Relaxed structures: LaScSi2O7

Biaxial strain was applied to LaScSi2O7 in the (010) plane. Positive strain is tensile. Indices refer to the conventional cell of the ordered crystal (C2). The atoms and the rest of the lattice relaxed, so that the only stress is the imposed one.

LaScSi2O7 (C2), relaxed in SCAN (VASP):
{"group": "C2", "cell": {"a": 6.928, "b": 8.78, "c": 4.67, "beta": 100.28}, "sites": [["La", "2a", 0, 0.9844, 0], ["O", "2b", 0, 0.7575, 0.5], ["O", "4c", 0.1291, 0.1965, 0.2776], ["O", "4c", 0.1947, 0.5429, 0.2399], ["O", "4c", 0.2301, 0.3399, 0.7819], ["Sc", "2a", 0, 0.3841, 0], ["Si", "4c", 0.215, 0.7017, 0.4218]]}

LaScSi2O7 (C2), +0.8% biaxial strain in the (010) plane, relaxed in r2SCAN (VASP):
{"group": "C2", "cell": {"a": 6.997, "b": 8.733, "c": 4.713, "beta": 100.27}, "sites": [["La", "2a", 0, 0.9836, 0], ["O", "2b", 0, 0.7575, 0.5], ["O", "4c", 0.1308, 0.1963, 0.2783], ["O", "4c", 0.1944, 0.5428, 0.2394], ["O", "4c", 0.2295, 0.3405, 0.7805], ["Sc", "2a", 0, 0.384, 0], ["Si", "4c", 0.2145, 0.7019, 0.4227]]}

LaScSi2O7 (C2), +0.8% biaxial strain in the (010) plane, relaxed in PBE (VASP):
{"group": "C2", "cell": {"a": 7.027, "b": 8.82, "c": 4.759, "beta": 100.53}, "sites": [["La", "2a", 0, 0.9862, 0], ["O", "2b", 0, 0.7569, 0.5], ["O", "4c", 0.1293, 0.1962, 0.2806], ["O", "4c", 0.1941, 0.5424, 0.2374], ["O", "4c", 0.2316, 0.3402, 0.7847], ["Sc", "2a", 0, 0.384, 0], ["Si", "4c", 0.2141, 0.7017, 0.42]]}

LaScSi2O7 (C2), +1.6% biaxial strain in the (010) plane, relaxed in r2SCAN (VASP):
{"group": "C2", "cell": {"a": 7.053, "b": 8.661, "c": 4.75, "beta": 100.27}, "sites": [["La", "2a", 0, 0.9826, 0], ["O", "2b", 0, 0.7577, 0.5], ["O", "4c", 0.1321, 0.1959, 0.2789], ["O", "4c", 0.1939, 0.5424, 0.2394], ["O", "4c", 0.229, 0.3411, 0.7791], ["Sc", "2a", 0, 0.3845, 0], ["Si", "4c", 0.2143, 0.7022, 0.4239]]}

LaScSi2O7 (C2), +1.6% biaxial strain in the (010) plane, relaxed in PBE (VASP):
{"group": "C2", "cell": {"a": 7.083, "b": 8.749, "c": 4.797, "beta": 100.53}, "sites": [["La", "2a", 0, 0.9853, 0], ["O", "2b", 0, 0.7572, 0.5], ["O", "4c", 0.1307, 0.1958, 0.2812], ["O", "4c", 0.1933, 0.5421, 0.2375], ["O", "4c", 0.2312, 0.3407, 0.7834], ["Sc", "2a", 0, 0.3846, 0], ["Si", "4c", 0.2138, 0.7019, 0.4213]]}

LaScSi2O7 (C2), +2.4% biaxial strain in the (010) plane, relaxed in r2SCAN (VASP):
{"group": "C2", "cell": {"a": 7.108, "b": 8.591, "c": 4.788, "beta": 100.27}, "sites": [["La", "2a", 0, 0.9816, 0], ["O", "2b", 0, 0.758, 0.5], ["O", "4c", 0.1334, 0.1955, 0.2795], ["O", "4c", 0.1931, 0.5421, 0.2396], ["O", "4c", 0.2286, 0.3417, 0.7779], ["Sc", "2a", 0, 0.3851, 0], ["Si", "4c", 0.214, 0.7025, 0.4251]]}

LaScSi2O7 (C2), +2.4% biaxial strain in the (010) plane, relaxed in PBE (VASP):
{"group": "C2", "cell": {"a": 7.139, "b": 8.681, "c": 4.835, "beta": 100.53}, "sites": [["La", "2a", 0, 0.9843, 0], ["O", "2b", 0, 0.7576, 0.5], ["O", "4c", 0.132, 0.1953, 0.282], ["O", "4c", 0.1923, 0.5417, 0.2377], ["O", "4c", 0.2308, 0.3412, 0.7822], ["Sc", "2a", 0, 0.3853, 0], ["Si", "4c", 0.2135, 0.7022, 0.4225]]}

LaScSi2O7 (C2), +2.4% biaxial strain in the (010) plane, relaxed in SCAN (VASP):
{"group": "C2", "cell": {"a": 7.094, "b": 8.569, "c": 4.781, "beta": 100.28}, "sites": [["La", "2a", 0, 0.9817, 0], ["O", "2b", 0, 0.7583, 0.5], ["O", "4c", 0.1332, 0.1955, 0.2796], ["O", "4c", 0.1928, 0.5419, 0.2401], ["O", "4c", 0.2287, 0.3416, 0.7784], ["Sc", "2a", 0, 0.385, 0], ["Si", "4c", 0.214, 0.7025, 0.4252]]}

LaScSi2O7 (C2), +2.4% biaxial strain in the (010) plane, other dimensions held, relaxed in r2SCAN (VASP):
{"group": "C2", "cell": {"a": 7.108, "b": 8.808, "c": 4.788, "beta": 100.27}, "sites": [["La", "2a", 0, 0.9867, 0], ["O", "2b", 0, 0.7553, 0.5], ["O", "4c", 0.1326, 0.1968, 0.2841], ["O", "4c", 0.1924, 0.5434, 0.2386], ["O", "4c", 0.233, 0.3389, 0.785], ["Sc", "2a", 0, 0.3839, 0], ["Si", "4c", 0.2125, 0.7021, 0.4205]]}

LaScSi2O7 (C2), +2.4% biaxial strain in the (010) plane, other dimensions held, relaxed in PBE (VASP):
{"group": "C2", "cell": {"a": 7.139, "b": 8.894, "c": 4.835, "beta": 100.53}, "sites": [["La", "2a", 0, 0.9892, 0], ["O", "2b", 0, 0.7546, 0.5], ["O", "4c", 0.1314, 0.1963, 0.286], ["O", "4c", 0.1919, 0.5431, 0.2362], ["O", "4c", 0.2349, 0.3388, 0.7883], ["Sc", "2a", 0, 0.3844, 0], ["Si", "4c", 0.2121, 0.7018, 0.4181]]}
